Relaxed structures: HfZrTi2N4

The amount of O in HfZrTi2N4 was varied, by putting it in place of one N atom (next to 3 Hf and 3 Ti) in cells of 32 and 8 atoms. In each cell the atoms and the lattice relaxed.

O substituting for N (next to 3 Hf and 3 Ti) in HfZrTi2N4 (R-3m), 6.25% O, relaxed in r2SCAN:
{"group": "R3m", "cell": {"a": 6.256, "c": 30.376}, "sites": [["Hf", "3a", 0, 0, 0.9996], ["Hf", "9b", 0.1701, 0.3401, 0.3323], ["N", "3a", 0, 0, 0.1238], ["N", "3a", 0, 0, 0.6234], ["N", "3a", 0, 0, 0.8779], ["N", "9b", 0.0029, 0.5015, 0.1211], ["N", "9b", 0.1667, 0.3334, 0.7091], ["N", "9b", 0.1669, 0.3337, 0.2115], ["N", "9b", 0.168, 0.3359, 0.9576], ["O", "3a", 0, 0, 0.375], ["Ti", "3a", 0, 0, 0.2497], ["Ti", "3a", 0, 0, 0.7504], ["Ti", "9b", 0.0217, 0.5109, 0.7514], ["Ti", "9b", 0.1678, 0.3356, 0.5839], ["Zr", "3a", 0, 0, 0.4997], ["Zr", "9b", 0.0002, 0.5001, 0.5]]}

O substituting for N (next to 3 Hf and 3 Ti) in HfZrTi2N4 (R-3m), 6.25% O, relaxed in PBEsol:
{"group": "R3m", "cell": {"a": 6.21, "c": 30.182}, "sites": [["Hf", "3a", 0, 0, 0.9997], ["Hf", "9b", 0.1697, 0.3395, 0.3324], ["N", "3a", 0, 0, 0.1233], ["N", "3a", 0, 0, 0.623], ["N", "3a", 0, 0, 0.8781], ["N", "9b", 0, 0.5, 0.3762], ["N", "9b", 0.0027, 0.5014, 0.1211], ["N", "9b", 0.1669, 0.3338, 0.2116], ["N", "9b", 0.1677, 0.3354, 0.9571], ["O", "3a", 0, 0, 0.3759], ["Ti", "3a", 0, 0, 0.2498], ["Ti", "3a", 0, 0, 0.7502], ["Ti", "9b", 0.0196, 0.5098, 0.7512], ["Ti", "9b", 0.1677, 0.3355, 0.5838], ["Zr", "3a", 0, 0, 0.4997], ["Zr", "9b", 0.0003, 0.5002, 0.5]]}

O substituting for N (next to 3 Hf and 3 Ti) in HfZrTi2N4 (R-3m), 25% O, relaxed in r2SCAN (doubtful):
8
Lattice="-1.5651 -2.7108 0 1.5651 -2.7108 0 -1.5651 0.9036 10.1735" pbc="T T T"
O 0 -3.614 1.283
Ti 0 -1.807 2.689
N -1.565 -2.711 3.704
Zr 0 -3.614 5.072
N 0 -1.807 6.451
Ti -1.565 -2.711 7.682
N -1.565 -0.904 8.848
Hf 0 -1.807 10.052

O substituting for N (next to 3 Hf and 3 Ti) in HfZrTi2N4 (R-3m), 25% O, relaxed in PBEsol:
8
Lattice="-1.5534 -2.6905 0 1.5534 -2.6905 0 -1.5534 0.8968 10.1065" pbc="T T T"
O 0 -3.587 1.289
Ti 0 -1.794 2.658
N -1.553 -2.691 3.679
Zr 0 -3.587 5.041
N 0 -1.794 6.411
Ti -1.553 -2.691 7.623
N -1.553 -0.897 8.779
Hf 0 -1.794 9.999
